Relaxed structures: Sn2GeSi

Biaxial strain was applied to Sn2GeSi in the (100) plane. Positive strain is tensile. Indices refer to the conventional cell of the ordered crystal (Fmm2). The atoms and the rest of the lattice relaxed, so that the only stress is the imposed one.

Sn2GeSi (Fmm2), relaxed in PBEsol (Quantum ESPRESSO):
{"group": "Fmm2", "cell": {"a": 4.232, "b": 11.038, "c": 10.012}, "sites": [["Ge", "4a", 0, 0, 0.1888], ["Si", "4a", 0, 0, 0.8152], ["Sn", "8c", 0, 0.1693, 0.998]]}

Sn2GeSi (Fmm2), -0.5% biaxial strain in the (100) plane, relaxed in r2SCAN (VASP):
{"group": "Fmm2", "cell": {"a": 4.257, "b": 10.973, "c": 10.009}, "sites": [["Ge", "4a", 0, 0, 0.1892], ["Si", "4a", 0, 0, 0.8148], ["Sn", "8c", 0, 0.1699, 0.998]]}

Sn2GeSi (Fmm2), -0.5% biaxial strain in the (100) plane, relaxed in PBEsol (Quantum ESPRESSO):
{"group": "Fmm2", "cell": {"a": 4.252, "b": 10.983, "c": 9.961}, "sites": [["Ge", "4a", 0, 0, 0.8106], ["Si", "4a", 0, 0, 0.1854], ["Sn", "8c", 0, 0.1698, 0.002]]}

Sn2GeSi (Fmm2), -1% biaxial strain in the (100) plane, relaxed in r2SCAN (VASP):
{"group": "Fmm2", "cell": {"a": 4.271, "b": 10.918, "c": 9.959}, "sites": [["Ge", "4a", 0, 0, 0.1897], ["Si", "4a", 0, 0, 0.8143], ["Sn", "8c", 0, 0.1703, 0.998]]}

Sn2GeSi (Fmm2), -1% biaxial strain in the (100) plane, relaxed in PBEsol (Quantum ESPRESSO):
{"group": "Fmm2", "cell": {"a": 4.272, "b": 10.928, "c": 9.911}, "sites": [["Ge", "4a", 0, 0, 0.19], ["Si", "4a", 0, 0, 0.814], ["Sn", "8c", 0, 0.1703, 0.998]]}

Sn2GeSi (Fmm2), -1.5% biaxial strain in the (100) plane, relaxed in r2SCAN (VASP):
{"group": "Fmm2", "cell": {"a": 4.287, "b": 10.863, "c": 9.908}, "sites": [["Ge", "4a", 0, 0, 0.8099], ["Si", "4a", 0, 0, 0.1861], ["Sn", "8c", 0, 0.1707, 0.002]]}

Sn2GeSi (Fmm2), -1.5% biaxial strain in the (100) plane, relaxed in PBEsol (Quantum ESPRESSO):
{"group": "Fmm2", "cell": {"a": 4.291, "b": 10.873, "c": 9.861}, "sites": [["Ge", "4a", 0, 0, 0.1906], ["Si", "4a", 0, 0, 0.8134], ["Sn", "8c", 0, 0.1708, 0.998]]}

Sn2GeSi (Fmm2), -1.5% biaxial strain in the (100) plane, other dimensions held, relaxed in r2SCAN (VASP):
{"group": "Fmm2", "cell": {"a": 4.242, "b": 10.863, "c": 9.908}, "sites": [["Ge", "4a", 0, 0, 0.1898], ["Si", "4a", 0, 0, 0.8141], ["Sn", "8c", 0, 0.1702, 0.998]]}

Sn2GeSi (Fmm2), -1.5% biaxial strain in the (100) plane, other dimensions held, relaxed in PBEsol (Quantum ESPRESSO):
{"group": "Fmm2", "cell": {"a": 4.232, "b": 10.873, "c": 9.861}, "sites": [["Ge", "4a", 0, 0, 0.19], ["Si", "4a", 0, 0, 0.8139], ["Sn", "8c", 0, 0.1701, 0.998]]}
